Relaxed structures: HfN

A uniaxial stress strained HfN along [111]. Positive strain is tensile. The atoms and the rest of the lattice relaxed, so that the only stress is the imposed one.

HfN (Fm-3m), relaxed in vdW-DF3-opt1 (Quantum ESPRESSO):
{"group": "Fm-3m", "cell": {"a": 4.504}, "sites": [["Hf", "4a", 0, 0, 0], ["N", "4b", 0, 0, 0.5]]}

HfN (Fm-3m), relaxed in optB88-vdW (CP2K):
{"group": "Fm-3m", "cell": {"a": 4.523}, "sites": [["Hf", "4a", 0, 0, 0], ["N", "4b", 0, 0, 0.5]]}

HfN (Fm-3m), -0.8% uniaxial strain along [111], relaxed in r2SCAN (our DFT code):
{"group": "R-3m", "cell": {"a": 3.208, "c": 7.776}, "sites": [["Hf", "3a", 0, 0, 0], ["N", "3b", 0, 0, 0.5]]}

HfN (Fm-3m), -0.8% uniaxial strain along [111], relaxed in PBEsol (our DFT code):
{"group": "R-3m", "cell": {"a": 3.191, "c": 7.735}, "sites": [["Hf", "3a", 0, 0, 0], ["N", "3b", 0, 0, 0.5]]}

HfN (Fm-3m), -0.8% uniaxial strain along [111], relaxed in vdW-DF3-opt1 (Quantum ESPRESSO):
{"group": "R-3m", "cell": {"a": 3.193, "c": 7.739}, "sites": [["Hf", "3a", 0, 0, 0], ["N", "3b", 0, 0, 0.5]]}

HfN (Fm-3m), -0.8% uniaxial strain along [111], relaxed in LDA (ABINIT):
{"group": "R-3m", "cell": {"a": 3.153, "c": 7.641}, "sites": [["Hf", "3a", 0, 0, 0], ["N", "3b", 0, 0, 0.5]]}

HfN (Fm-3m), -0.8% uniaxial strain along [111], relaxed in r2SCAN+SOC (our DFT code):
{"group": "R-3m", "cell": {"a": 3.207, "c": 7.772}, "sites": [["Hf", "3a", 0, 0, 0], ["N", "3b", 0, 0, 0.5]]}

HfN (Fm-3m), -0.8% uniaxial strain along [111], relaxed in HSE06 (our DFT code):
{"group": "R-3m", "cell": {"a": 3.205, "c": 7.769}, "sites": [["Hf", "3a", 0, 0, 0], ["N", "3b", 0, 0, 0.5]]}

HfN (Fm-3m), -0.8% uniaxial strain along [111], relaxed in optB88-vdW (CP2K):
{"group": "R-3m", "cell": {"a": 3.207, "c": 7.772}, "sites": [["Hf", "3a", 0, 0, 0], ["N", "3b", 0, 0, 0.5]]}

HfN (Fm-3m), +0.8% uniaxial strain along [111], relaxed in r2SCAN (our DFT code):
{"group": "R-3m", "cell": {"a": 3.192, "c": 7.901}, "sites": [["Hf", "3a", 0, 0, 0], ["N", "3b", 0, 0, 0.5]]}

HfN (Fm-3m), +0.8% uniaxial strain along [111], relaxed in PBEsol (our DFT code):
{"group": "R-3m", "cell": {"a": 3.175, "c": 7.86}, "sites": [["Hf", "3a", 0, 0, 0], ["N", "3b", 0, 0, 0.5]]}

HfN (Fm-3m), +0.8% uniaxial strain along [111], relaxed in vdW-DF3-opt1 (Quantum ESPRESSO):
{"group": "R-3m", "cell": {"a": 3.177, "c": 7.864}, "sites": [["Hf", "3a", 0, 0, 0], ["N", "3b", 0, 0, 0.5]]}

HfN (Fm-3m), +0.8% uniaxial strain along [111], relaxed in LDA (ABINIT):
{"group": "R-3m", "cell": {"a": 3.137, "c": 7.764}, "sites": [["Hf", "3a", 0, 0, 0], ["N", "3b", 0, 0, 0.5]]}

HfN (Fm-3m), +0.8% uniaxial strain along [111], relaxed in r2SCAN+SOC (our DFT code):
{"group": "R-3m", "cell": {"a": 3.191, "c": 7.898}, "sites": [["Hf", "3a", 0, 0, 0], ["N", "3b", 0, 0, 0.5]]}

HfN (Fm-3m), +0.8% uniaxial strain along [111], relaxed in HSE06 (our DFT code):
{"group": "R-3m", "cell": {"a": 3.188, "c": 7.894}, "sites": [["Hf", "3a", 0, 0, 0], ["N", "3b", 0, 0, 0.5]]}

HfN (Fm-3m), +0.8% uniaxial strain along [111], relaxed in optB88-vdW (CP2K):
{"group": "R-3m", "cell": {"a": 3.191, "c": 7.898}, "sites": [["Hf", "3a", 0, 0, 0], ["N", "3b", 0, 0, 0.5]]}

HfN (Fm-3m), +1.6% uniaxial strain along [111], relaxed in r2SCAN (our DFT code):
{"group": "R-3m", "cell": {"a": 3.184, "c": 7.964}, "sites": [["Hf", "3a", 0, 0, 0], ["N", "3b", 0, 0, 0.5]]}

HfN (Fm-3m), +1.6% uniaxial strain along [111], relaxed in PBEsol (our DFT code):
{"group": "R-3m", "cell": {"a": 3.167, "c": 7.922}, "sites": [["Hf", "3a", 0, 0, 0], ["N", "3b", 0, 0, 0.5]]}

HfN (Fm-3m), +1.6% uniaxial strain along [111], relaxed in vdW-DF3-opt1 (Quantum ESPRESSO):
{"group": "R-3m", "cell": {"a": 3.168, "c": 7.926}, "sites": [["Hf", "3a", 0, 0, 0], ["N", "3b", 0, 0, 0.5]]}

HfN (Fm-3m), +1.6% uniaxial strain along [111], relaxed in LDA (ABINIT):
{"group": "R-3m", "cell": {"a": 3.129, "c": 7.826}, "sites": [["Hf", "3a", 0, 0, 0], ["N", "3b", 0, 0, 0.5]]}

HfN (Fm-3m), +1.6% uniaxial strain along [111], relaxed in r2SCAN+SOC (our DFT code):
{"group": "R-3m", "cell": {"a": 3.183, "c": 7.96}, "sites": [["Hf", "3a", 0, 0, 0], ["N", "3b", 0, 0, 0.5]]}

HfN (Fm-3m), +1.6% uniaxial strain along [111], relaxed in HSE06 (our DFT code):
{"group": "R-3m", "cell": {"a": 3.18, "c": 7.957}, "sites": [["Hf", "3a", 0, 0, 0], ["N", "3b", 0, 0, 0.5]]}

HfN (Fm-3m), +1.6% uniaxial strain along [111], relaxed in optB88-vdW (CP2K):
{"group": "R-3m", "cell": {"a": 3.183, "c": 7.96}, "sites": [["Hf", "3a", 0, 0, 0], ["N", "3b", 0, 0, 0.5]]}

HfN (Fm-3m), +1.6% uniaxial strain along [111], other dimensions held, relaxed in r2SCAN (our DFT code):
{"group": "R-3m", "cell": {"a": 3.2, "c": 7.964}, "sites": [["Hf", "3a", 0, 0, 0], ["N", "3b", 0, 0, 0.5]]}

HfN (Fm-3m), +1.6% uniaxial strain along [111], other dimensions held, relaxed in PBEsol (our DFT code):
{"group": "R-3m", "cell": {"a": 3.183, "c": 7.922}, "sites": [["Hf", "3a", 0, 0, 0], ["N", "3b", 0, 0, 0.5]]}

HfN (Fm-3m), +1.6% uniaxial strain along [111], other dimensions held, relaxed in vdW-DF3-opt1 (Quantum ESPRESSO):
{"group": "R-3m", "cell": {"a": 3.185, "c": 7.926}, "sites": [["Hf", "3a", 0, 0, 0], ["N", "3b", 0, 0, 0.5]]}

HfN (Fm-3m), +1.6% uniaxial strain along [111], other dimensions held, relaxed in LDA (ABINIT):
{"group": "R-3m", "cell": {"a": 3.144, "c": 7.826}, "sites": [["Hf", "3a", 0, 0, 0], ["N", "3b", 0, 0, 0.5]]}

HfN (Fm-3m), +1.6% uniaxial strain along [111], other dimensions held, relaxed in r2SCAN+SOC (our DFT code):
{"group": "R-3m", "cell": {"a": 3.199, "c": 7.96}, "sites": [["Hf", "3a", 0, 0, 0], ["N", "3b", 0, 0, 0.5]]}

HfN (Fm-3m), +1.6% uniaxial strain along [111], other dimensions held, relaxed in HSE06 (our DFT code):
{"group": "R-3m", "cell": {"a": 3.197, "c": 7.957}, "sites": [["Hf", "3a", 0, 0, 0], ["N", "3b", 0, 0, 0.5]]}

HfN (Fm-3m), +1.6% uniaxial strain along [111], other dimensions held, relaxed in optB88-vdW (CP2K):
{"group": "R-3m", "cell": {"a": 3.199, "c": 7.96}, "sites": [["Hf", "3a", 0, 0, 0], ["N", "3b", 0, 0, 0.5]]}
